Relaxed structures: InGa2Al5P8

One point defect at a time was put into InGa2Al5P8: P vacancy (site 6 of 8); Al-on-Ga antisite (site 1 of 2). The perfect cell has 32 atoms. Its lattice was held, and the atoms relaxed.

InGa2Al5P8 (Pm), relaxed in r2SCAN (our DFT code):
{"group": "Pm", "cell": {"a": 6.41, "b": 3.893, "c": 13.516, "beta": 90.06}, "sites": [["Al", "1a", 0.0015, 0, 0.6661], ["Al", "1a", 0.4995, 0, 0.3398], ["Al", "1a", 0.9984, 0, 0.1689], ["Al", "1b", 0.0012, 0.5, 0.4177], ["Al", "1b", 0.5011, 0.5, 0.5839], ["Ga", "1a", 0.4999, 0, 0.8277], ["Ga", "1b", 0.9989, 0.5, 0.9128], ["In", "1b", 0.4965, 0.5, 0.0822], ["P", "1a", 0.1275, 0, 0.3348], ["P", "1a", 0.1278, 0, 0.8319], ["P", "1a", 0.6281, 0, 0.6642], ["P", "1a", 0.633, 0, 0.1787], ["P", "1b", 0.1022, 0.5, 0.0816], ["P", "1b", 0.1277, 0.5, 0.5838], ["P", "1b", 0.6278, 0.5, 0.42], ["P", "1b", 0.629, 0.5, 0.906]]}

InGa2Al5P8 (Pm), relaxed in PBEsol (our DFT code):
{"group": "Pm", "cell": {"a": 6.391, "b": 3.885, "c": 13.485, "beta": 90.06}, "sites": [["Al", "1a", 0.0015, 0, 0.6662], ["Al", "1a", 0.4994, 0, 0.3399], ["Al", "1a", 0.9991, 0, 0.1686], ["Al", "1b", 0.0013, 0.5, 0.4176], ["Al", "1b", 0.5011, 0.5, 0.5841], ["Ga", "1a", 0.4996, 0, 0.828], ["Ga", "1b", 0.9988, 0.5, 0.9126], ["In", "1b", 0.4965, 0.5, 0.0822], ["P", "1a", 0.1273, 0, 0.3346], ["P", "1a", 0.1278, 0, 0.8321], ["P", "1a", 0.6279, 0, 0.6645], ["P", "1a", 0.6327, 0, 0.1784], ["P", "1b", 0.1025, 0.5, 0.0811], ["P", "1b", 0.1275, 0.5, 0.5838], ["P", "1b", 0.6278, 0.5, 0.42], ["P", "1b", 0.6288, 0.5, 0.9062]]}

InGa2Al5P8 (Pm), relaxed in SG4 (VASP):
{"group": "Pm", "cell": {"a": 6.371, "b": 3.875, "c": 13.451, "beta": 90.07}, "sites": [["Al", "1a", 0.0016, 0, 0.666], ["Al", "1a", 0.4995, 0, 0.3402], ["Al", "1a", 0.9994, 0, 0.1687], ["Al", "1b", 0.0015, 0.5, 0.4176], ["Al", "1b", 0.5013, 0.5, 0.5841], ["Ga", "1a", 0.4995, 0, 0.8278], ["Ga", "1b", 0.9986, 0.5, 0.9124], ["In", "1b", 0.4965, 0.5, 0.0823], ["P", "1a", 0.1274, 0, 0.3347], ["P", "1a", 0.1276, 0, 0.832], ["P", "1a", 0.628, 0, 0.6644], ["P", "1a", 0.6329, 0, 0.1789], ["P", "1b", 0.1018, 0.5, 0.081], ["P", "1b", 0.1277, 0.5, 0.5837], ["P", "1b", 0.6281, 0.5, 0.4201], ["P", "1b", 0.6285, 0.5, 0.9061]]}

InGa2Al5P8 (Pm), relaxed in r2SCAN+rVV10 (our DFT code):
{"group": "Pm", "cell": {"a": 6.397, "b": 3.883, "c": 13.485, "beta": 90.07}, "sites": [["Al", "1a", 0.0011, 0, 0.4177], ["Al", "1a", 0.5011, 0, 0.5841], ["Al", "1b", 0.0015, 0.5, 0.6662], ["Al", "1b", 0.4994, 0.5, 0.3397], ["Al", "1b", 0.9984, 0.5, 0.1688], ["Ga", "1a", 0.9989, 0, 0.9128], ["Ga", "1b", 0.4997, 0.5, 0.8278], ["In", "1a", 0.4963, 0, 0.082], ["P", "1a", 0.1022, 0, 0.0814], ["P", "1a", 0.1277, 0, 0.5839], ["P", "1a", 0.6279, 0, 0.42], ["P", "1a", 0.6292, 0, 0.906], ["P", "1b", 0.1275, 0.5, 0.3347], ["P", "1b", 0.128, 0.5, 0.8321], ["P", "1b", 0.6282, 0.5, 0.6643], ["P", "1b", 0.6329, 0.5, 0.1786]]}

A neutral P vacancy (site 6 of 8) in InGa2Al5P8 (Pm), 32-atom cell, spin-polarized, relaxed in r2SCAN (our DFT code):
31
Lattice="-6.4096 3.8926 -0.0033 6.4096 3.8926 0.0033 -0.007 3.8926 -13.5161" pbc="T T T"
Ga -0.022 5.839 -12.341
Ga -0.023 9.731 -12.274
P -2.4 5.839 -12.241
P -2.396 9.731 -12.232
P 0.79 3.921 -11.167
Ga -3.229 7.786 -11.171
P 0.79 7.757 -11.167
Ga 3.181 7.784 -11.168
Al -0.024 3.944 -8.89
Al -0.024 7.733 -8.89
P -2.436 7.789 -8.945
P 3.973 7.781 -8.942
P -5.622 5.839 -7.879
Al -3.243 5.839 -7.876
Al 3.138 5.839 -7.854
Al 0.111 5.839 -5.936
P -2.307 5.839 -5.72
P 4.021 5.839 -5.668
Al 0.017 1.946 -5.639
Al -3.18 3.913 -4.615
P 0.84 3.931 -4.6
Al 3.229 3.872 -4.612
P 0.84 7.746 -4.6
P -2.338 3.899 -2.428
P 4.072 3.886 -2.425
Al 0.01 3.92 -2.321
Al 0.01 7.758 -2.321
P 0.658 1.946 -1.134
In -3.218 5.839 -1.113
P 0.664 5.839 -1.074
In 3.195 5.839 -1.123

A neutral P vacancy (site 6 of 8) in InGa2Al5P8 (Pm), 32-atom cell, spin-polarized, relaxed in PBEsol (our DFT code):
31
Lattice="-6.3914 3.8851 -0.0035 6.3914 3.8851 0.0035 -0.0073 3.8851 -13.4849" pbc="T T T"
Ga -0.022 5.828 -12.314
P -2.395 5.828 -12.214
P -2.392 9.713 -12.203
Ga -0.024 9.713 -12.235
P 0.784 3.915 -11.135
P 0.784 7.74 -11.135
Ga -3.221 7.77 -11.145
Ga 3.17 7.77 -11.141
Al -0.022 3.945 -8.854
Al -0.022 7.71 -8.854
P -2.436 7.782 -8.919
P 3.955 7.758 -8.915
P -5.611 5.828 -7.857
Al -3.237 5.828 -7.854
Al 3.072 5.828 -7.834
Al 0.147 5.828 -5.968
P -2.27 5.828 -5.713
P 3.995 5.828 -5.66
Al 0.007 1.943 -5.622
Al -3.168 3.915 -4.61
P 0.838 3.929 -4.599
Al 3.224 3.855 -4.606
P 0.838 7.726 -4.599
P -2.33 3.892 -2.421
P 4.062 3.878 -2.417
Al 0.02 3.916 -2.32
Al 0.02 7.739 -2.32
P 0.659 1.943 -1.132
In -3.206 5.828 -1.109
P 0.665 5.828 -1.062
In 3.188 5.828 -1.121

A neutral P vacancy (site 6 of 8) in InGa2Al5P8 (Pm), 32-atom cell, spin-polarized, relaxed in r2SCAN+rVV10 (our DFT code):
31
Lattice="-6.3972 3.8833 -0.0037 6.3972 3.8833 0.0037 -0.0077 3.8833 -13.485" pbc="T T T"
Ga -0.022 5.825 -12.316
P -2.394 5.825 -12.214
P -2.391 9.708 -12.202
Ga -0.024 9.708 -12.239
P 0.789 3.914 -11.139
P 0.789 7.735 -11.139
Ga -3.223 7.767 -11.147
Ga 3.174 7.766 -11.143
Al -0.023 3.944 -8.864
Al -0.023 7.706 -8.864
P -2.433 7.772 -8.925
P 3.965 7.761 -8.921
P -5.614 5.825 -7.862
Al -3.241 5.825 -7.859
Al 3.116 5.825 -7.838
Al 0.116 5.825 -5.938
P -2.298 5.825 -5.71
P 4.009 5.825 -5.658
Al 0.014 1.942 -5.625
Al -3.174 3.906 -4.606
P 0.838 3.925 -4.592
Al 3.223 3.861 -4.602
P 0.838 7.725 -4.592
P -2.333 3.89 -2.422
P 4.064 3.876 -2.418
Al 0.012 3.913 -2.316
Al 0.012 7.737 -2.316
P 0.657 1.942 -1.133
In -3.212 5.825 -1.107
P 0.663 5.825 -1.064
In 3.188 5.825 -1.118

A neutral Al-on-Ga antisite (site 1 of 2) in InGa2Al5P8 (Pm), 32-atom cell, relaxed in r2SCAN (our DFT code):
32
Lattice="-6.4096 3.8926 -0.0033 6.4096 3.8926 0.0033 -0.007 3.8926 -13.5161" pbc="T T T"
Ga -0.014 5.839 -12.336
Al -0.007 9.731 -12.344
P -2.385 5.839 -12.245
P -2.381 9.731 -12.244
P 0.813 3.893 -11.244
Ga -3.213 7.787 -11.186
P 0.813 7.785 -11.244
Ga 3.197 7.783 -11.182
Al 0.005 3.895 -9.003
P -2.389 7.785 -8.976
Al 0.005 7.783 -9.003
P 4.021 7.786 -8.973
P -5.596 5.839 -7.895
Al -3.203 5.839 -7.893
P 0.814 5.839 -7.887
Al 3.207 5.839 -7.89
P -2.389 5.839 -5.676
P 4.02 5.839 -5.673
Al 0.004 1.946 -5.649
Al 0.004 5.839 -5.645
Al -3.211 3.893 -4.594
Al 3.199 3.892 -4.59
P 0.814 3.891 -4.527
P 0.814 7.787 -4.527
P -2.354 3.894 -2.416
P 4.056 3.891 -2.413
Al -0.01 3.891 -2.287
Al -0.01 7.786 -2.287
P 0.654 1.946 -1.103
In -3.229 5.839 -1.11
P 0.654 5.839 -1.109
In 3.184 5.839 -1.11

A neutral Al-on-Ga antisite (site 1 of 2) in InGa2Al5P8 (Pm), 32-atom cell, relaxed in PBEsol (our DFT code):
32
Lattice="-6.3914 3.8851 -0.0035 6.3914 3.8851 0.0035 -0.0073 3.8851 -13.4849" pbc="T T T"
Ga -0.016 5.828 -12.306
Al -0.006 9.713 -12.313
P -2.381 5.828 -12.219
P -2.376 9.713 -12.219
P 0.812 3.888 -11.219
Ga -3.205 7.772 -11.164
P 0.812 7.767 -11.219
Ga 3.187 7.768 -11.16
Al 0.005 3.887 -8.983
P -2.383 7.77 -8.96
Al 0.005 7.768 -8.983
P 4.008 7.771 -8.956
P -5.581 5.828 -7.878
Al -3.194 5.828 -7.877
P 0.81 5.828 -7.868
Al 3.198 5.828 -7.873
P -2.382 5.828 -5.663
P 4.009 5.828 -5.66
Al 0.004 1.943 -5.635
Al 0.004 5.828 -5.63
Al -3.203 3.885 -4.584
Al 3.189 3.885 -4.58
P 0.81 3.883 -4.515
P 0.81 7.772 -4.515
P -2.349 3.887 -2.407
P 4.043 3.884 -2.403
Al -0.006 3.883 -2.279
Al -0.006 7.772 -2.279
P 0.654 1.943 -1.094
In -3.219 5.828 -1.106
P 0.655 5.828 -1.105
In 3.176 5.828 -1.106

A neutral Al-on-Ga antisite (site 1 of 2) in InGa2Al5P8 (Pm), 32-atom cell, relaxed in SG4 (VASP):
32
Lattice="-6.3711 3.8747 -0.0039 6.3711 3.8747 0.0039 -0.0082 3.8747 -13.4514" pbc="T T T"
Ga -0.019 5.812 -12.273
Al -0.007 9.687 -12.279
P -2.376 5.812 -12.186
P -2.37 9.687 -12.186
P 0.808 3.878 -11.19
P 0.808 7.746 -11.19
Ga 3.175 7.747 -11.13
Ga -3.196 7.752 -11.134
Al 0.005 3.877 -8.959
Al 0.005 7.748 -8.959
P -2.375 7.749 -8.936
P 3.996 7.75 -8.932
P -5.563 5.812 -7.858
Al -3.183 5.812 -7.857
Al 3.188 5.812 -7.853
P 0.808 5.812 -7.848
P -2.373 5.812 -5.651
Al 0.005 1.937 -5.621
Al 0.005 5.812 -5.616
P 3.997 5.812 -5.647
Al -3.193 3.875 -4.577
Al 3.179 3.874 -4.574
P 0.808 3.873 -4.505
P 0.808 7.752 -4.505
P -2.341 3.876 -2.407
P 4.031 3.873 -2.403
Al -0.005 3.872 -2.274
Al -0.005 7.752 -2.274
P 0.647 1.937 -1.089
In -3.209 5.812 -1.105
P 0.647 5.812 -1.1
In 3.164 5.812 -1.105

A neutral Al-on-Ga antisite (site 1 of 2) in InGa2Al5P8 (Pm), 32-atom cell, relaxed in r2SCAN+rVV10 (our DFT code):
32
Lattice="-6.3972 3.8833 -0.0037 6.3972 3.8833 0.0037 -0.0077 3.8833 -13.485" pbc="T T T"
Ga -0.015 5.825 -12.307
Al -0.008 9.708 -12.316
P -2.38 5.825 -12.216
P -2.377 9.708 -12.216
P 0.812 3.885 -11.219
Ga -3.208 7.769 -11.161
P 0.812 7.765 -11.219
Ga 3.189 7.764 -11.158
Al 0.004 3.886 -8.984
P -2.384 7.766 -8.958
Al 0.004 7.764 -8.984
P 4.013 7.767 -8.954
P -5.586 5.825 -7.878
Al -3.198 5.825 -7.876
P 0.812 5.825 -7.869
Al 3.2 5.825 -7.873
P -2.384 5.825 -5.664
P 4.013 5.825 -5.66
Al 0.003 1.942 -5.636
Al 0.003 5.825 -5.631
Al -3.205 3.884 -4.583
Al 3.192 3.883 -4.579
P 0.813 3.881 -4.516
P 0.813 7.768 -4.516
P -2.349 3.885 -2.409
P 4.048 3.882 -2.405
Al -0.01 3.882 -2.281
Al -0.01 7.768 -2.281
P 0.652 1.942 -1.098
In -3.225 5.825 -1.105
P 0.654 5.825 -1.106
In 3.178 5.825 -1.104
